Computed properties of CaHfPd4P4 (C2/m)

The starting structure is that of EuPd2As2 (C2/m), with As replaced by P and Eu replaced by equal parts of Ca and Hf in one ordered arrangement.

We optimised the atoms and lattice with plane-wave PBE in VASP, keeping the symmetry. For comparison we relaxed it with the machine-learned potential MACE-MPA-0.

Computing times, on virtual CPUs of a shared server
Method | k-points | One run
PBE (VASP) | 8×8×4 | 4.6 min on 2 CPUs
r2SCAN (VASP) | 8×8×4 | 8.8 min on 2 CPUs
MACE-MPA-0 | n/a | under 1 s on 1 CPU
One run is the wall time to compute the 10-atom cell from scratch, at fixed geometry with those k-points, plus any analysis of its bands, orbitals and charges, which differs between methods.

The density of states is a broadened average over interpolated bands, and can be 20% or more from the value at the Fermi level itself. The formation energy's elemental references include orthorhombic P.

data_CaHfPd4P4
_symmetry_space_group_name_H-M 'C2/m'
_symmetry_Int_Tables_number 12
_cell_length_a 10.904
_cell_length_b 4.011
_cell_length_c 8.309
_cell_angle_alpha 90
_cell_angle_beta 111.6
_cell_angle_gamma 90
loop_
_atom_site_label
_atom_site_fract_x
_atom_site_fract_y
_atom_site_fract_z
P1 0.0841 0 0.8427
P2 0.1261 0 0.3449
Ca1 0 0.5 0.5
Pd1 0.2773 0 0.6884
Pd2 0.2932 0 0.1332
Hf1 0 0.5 0

At 0 K, MACE-MPA-0 finds it unstable, with imaginary vibration in a supercell of 80 atoms (down to 54i cm⁻¹).

Property | PBE | MACE-MPA-0
Formation energy (eV/atom) | −0.722 | −0.717
Volume per atom (Å³) | 16.89 | 16.26
Bulk modulus (GPa) | n/a | 106
Density of states at E_F (states/eV per atom) | 0.31 | n/a

It has no band gap in PBE, and the states at the Fermi level are mainly Pd d and P p.